Relaxed structures: CoB

A uniaxial stress strained CoB along [100]. Positive strain is tensile. The atoms and the rest of the lattice relaxed, so that the only stress is the imposed one.

CoB (Pnma), -1% uniaxial strain along [100], relaxed in PBEsol (VASP):
{"group": "Pnma", "cell": {"a": 5.027, "b": 3.06, "c": 3.895}, "sites": [["B", "4c", 0.033, 0.25, 0.6267], ["Co", "4c", 0.1761, 0.25, 0.1292]]}

CoB (Pnma), +1% uniaxial strain along [100], relaxed in PBEsol (VASP):
{"group": "Pnma", "cell": {"a": 5.128, "b": 3.039, "c": 3.873}, "sites": [["B", "4c", 0.0324, 0.25, 0.6262], ["Co", "4c", 0.1771, 0.25, 0.1276]]}

CoB (Pnma), +2% uniaxial strain along [100], relaxed in PBEsol (VASP):
{"group": "Pnma", "cell": {"a": 5.179, "b": 3.028, "c": 3.863}, "sites": [["B", "4c", 0.0321, 0.25, 0.6261], ["Co", "4c", 0.1777, 0.25, 0.1267]]}

CoB (Pnma), +2% uniaxial strain along [100], other dimensions held, relaxed in PBEsol (VASP):
{"group": "Pnma", "cell": {"a": 5.179, "b": 3.05, "c": 3.884}, "sites": [["B", "4c", 0.0321, 0.25, 0.6258], ["Co", "4c", 0.1775, 0.25, 0.1272]]}
